Monoclinic Ti2PtNiSi2 from first principles

The starting structure is that of TiPtSi (Pnma), with 1/2 of the Pt replaced by Ni in one ordered arrangement.

PBEsol: plane-wave DFT (VASP), gave the structure
MACE-MPA-0: machine-learned potential, relaxed for itself

Computing times, on virtual CPUs of a shared server
Method | k-points | One run
PBEsol (VASP) | 5×9×5 | 4.1 min on 2 CPUs
MACE-MPA-0 | n/a | under 1 s on 1 CPU
One run is the wall time to compute the 12-atom cell from scratch, at fixed geometry with those k-points, plus any analysis of its bands, orbitals and charges, which differs between methods.

The density of states is a broadened average over interpolated bands, and can be 20% or more from the value at the Fermi level itself. The properties listed below are for a state with no moment on Ni.

Property | PBEsol | MACE-MPA-0
Formation energy (eV/atom) | −0.991 | −0.931
Volume per atom (Å³) | 13.68 | 14.17
Bulk modulus (GPa) | n/a | 179
Density of states within 0.4 eV of E_F (states/eV per atom) | 0.52 | n/a

It has no band gap in PBEsol, and the states at the Fermi level are mainly Ti d and Ni d.

At 0 K, MACE-MPA-0 finds no imaginary vibration in a supercell of 48 atoms.

The crystal is monoclinic (P21/m). Its primitive cell in POSCAR format:
Ti2PtNiSi2
1.0
6.2077 0 0.0198
0 3.707 0
0.0231 0 7.1353
Si Ti Ni Pt
4 4 2 2
Direct
0.2706 0.25 0.611
0.7541 0.25 0.8617
0.7294 0.75 0.389
0.2459 0.75 0.1383
0.0209 0.25 0.3257
0.5287 0.25 0.182
0.9791 0.75 0.6743
0.4713 0.75 0.818
0.6394 0.25 0.5569
0.3606 0.75 0.4431
0.151 0.25 0.9346
0.849 0.75 0.0654